Relaxed structures: Ti4Al2CN

In Ti4Al2CN, every Al atom was replaced by V, Cr, Fe or Ga. Each began in the structure of Ti4Al2CN, and the atoms and the lattice relaxed within its symmetry.

Ti4V2CN (P-3m1), held on the lattice of Ti4Al2CN, relaxed in PBEsol (VASP):
{"group": "P-3m1", "cell": {"a": 3.005, "c": 13.563}, "sites": [["C", "1a", 0, 0, 0], ["N", "1b", 0, 0, 0.5], ["Ti", "2d", "1/3", "2/3", 0.0885], ["Ti", "2d", "1/3", "2/3", 0.4132], ["V", "2d", "1/3", "2/3", 0.7482]]}
